Computed properties of KSeO2Br (P21/m)

KSeO2Br was modelled from KSeO2F (P21/m) by replacing F by Br.

How was it computed?
Our DFT code relaxed the cell in PBEsol, with our DFT code's soft PAW datasets, plane waves to 420 eV, Gaussian smearing of 0.02 eV. A copy was also relaxed with the hybrid HSE06 (our DFT code) and the machine-learned potential SevenNet-0.

Computing times, on virtual CPUs of a shared AMD EPYC server
Method | k-points | One run
PBEsol (our DFT code) | 6×4×4 | 31 s on 1 CPU
r2SCAN (our DFT code) | 6×4×4 | 40 s on 1 CPU
MGGAC (VASP) | 6×4×4 | not given
RS-DDH (our DFT code) | 3×2×2 | 41 s on 1 CPU
HSE06 (our DFT code) | 4×3×3 | 49 s on 2 CPUs
SevenNet-0 | n/a | under 1 s on 1 CPU
One run is the wall time to compute the 10-atom cell from scratch, at fixed geometry with those k-points, plus any analysis of its bands, orbitals and charges, which differs between methods. One run of RS-DDH (our DFT code) leaves out the run for its permittivity. Semilocal runs correct the energies, forces and stresses of HSE06 (our DFT code) for a coarse k-mesh, and a single run's time leaves them out.

An atom moved by 1.0 Å as the cell relaxed, so its bonds may not be those that it was built with. The cell's proportions changed by 46% as it relaxed. A machine-learned potential finds that this structure, once disturbed, distorts and gains at least 13 meV per atom. The relaxed crystal lies within 0.1 Å of the higher symmetry Pmmn. In a test of crystals so near a higher symmetry, about one in twenty had stopped over 1 meV per atom short of its minimum. The formation energy's elemental references include the Br2 molecule. The HSE06 k-mesh is coarse, which can put its gap about 0.05 eV off.

What does the calculation predict?
Property | PBEsol | HSE06 | SevenNet-0
Band gap (eV) | 1.64 | 2.72 | n/a
Formation energy (eV/atom) | −1.184 | −1.115 | −1.179
Volume per atom (Å³) | 24.00 | 26.80 | 25.66
Harmonic-mean electron mass (m_e) | n/a | 0.550 | n/a

In PBEsol the gap is indirect; the valence edge is mainly Br p and O p; the conduction edge is mainly Se p and O p. Local-orbital LDA in the program CP2K disagrees on the volume per atom, giving 21.73 Å³.

What is known of its stability?
At 0 K, PBEsol finds almost no stiffness against one strain, though PBEsol in the program VASP finds no imaginary vibration at the zone centre.

Where are the atoms?
data_KSeO2Br
_symmetry_space_group_name_H-M 'P21/m'
_symmetry_Int_Tables_number 11
_cell_length_a 5.248
_cell_length_b 5.711
_cell_length_c 8.007
_cell_angle_alpha 90
_cell_angle_beta 90.31
_cell_angle_gamma 90
loop_
_atom_site_label
_atom_site_fract_x
_atom_site_fract_y
_atom_site_fract_z
O1 0.7506 0.0187 0.3427
Br1 0.2485 0.25 0.1002
K1 0.2452 0.75 0.3475
Se1 0.7494 0.25 0.2185